VWBC (Pmn21)

VWBC was built from MoC (P-6m2) by replacing Mo by V, then replacing 50% of the V by W in an ordered pattern, then making a 1 + 1 superlattice of C and B (010) planes ({0001} on the underlying hexagonal axes).

Method
We optimised the atoms and lattice with plane-wave r2SCAN in VASP, keeping the symmetry. We then ran rev-vdW-DF2 (VASP) on the result. For comparison we relaxed it with PBEsol (GPAW) and the machine-learned potential PET-OMat-S.

Computing times, on virtual CPUs of a shared AMD EPYC server
Method | k-points | One run
r2SCAN (VASP) | 12×7×6 | not given
r2SCAN (GPAW) | 12×7×6 | 2.8 min on 8 CPUs
PBEsol (GPAW) | 12×7×6 | 2 min on 4 CPUs
rev-vdW-DF2 (VASP) | 12×7×6 | not given
r2SCAN-L (VASP) | 12×7×6 | not given
SCAN (VASP) | 12×7×6 | not given
PET-OMat-S | n/a | under 1 s on 1 CPU
PBEsol+DMFT (w2dynamics) | 14×8×8 | not given
One run is the wall time to compute the 8-atom cell from scratch, at fixed geometry with those k-points, plus any analysis of its bands, orbitals and charges, which differs between methods. DMFT's k-points and times are for primitive cells, which can have fewer atoms, and one run covers its bands and all the iterations of its loop.

The formation energy's elemental references include diamond-cubic C. The density of states is a broadened average over interpolated bands, and can be 20% or more from the value at the Fermi level itself.

Structure
data_VWBC
_symmetry_space_group_name_H-M 'Pmn21'
_symmetry_Int_Tables_number 31
_cell_length_a 3.001
_cell_length_b 5.819
_cell_length_c 4.777
_cell_angle_alpha 90
_cell_angle_beta 90
_cell_angle_gamma 90
loop_
_atom_site_label
_atom_site_fract_x
_atom_site_fract_y
_atom_site_fract_z
B1 0 0.0232 0.4463
C1 0 0.5103 0.2922
V1 0 0.7236 0.955
W1 0 0.2534 0.9732

Properties
Method | Formation energy (eV/atom) | Volume per atom (Å³) | Bulk modulus (GPa) | Density of states within 0.4 eV of E_F (states/eV per atom)
r2SCAN | −0.065 | 10.43 | n/a | 0.30
PBEsol | −0.052 | 10.23 | n/a | 0.35
PET-OMat-S | −0.041 | 10.42 | 265 | n/a
rev-vdW-DF2 | n/a | n/a | n/a | 0.35

It has no band gap in r2SCAN, and the states at the Fermi level are mainly V d and W d. Dynamical mean-field theory (PBEsol+DMFT in w2dynamics; U = 4.9 eV and J = 0.64 eV on V d) describes the paramagnet at 600 K. Such results depend on U and J. The paramagnet is a Fermi liquid. It has a mass enhancement of 1.1 and no large unscreened d moment.

Stability
At 0 K, PET-OMat-S finds no imaginary vibration in a supercell of 32 atoms.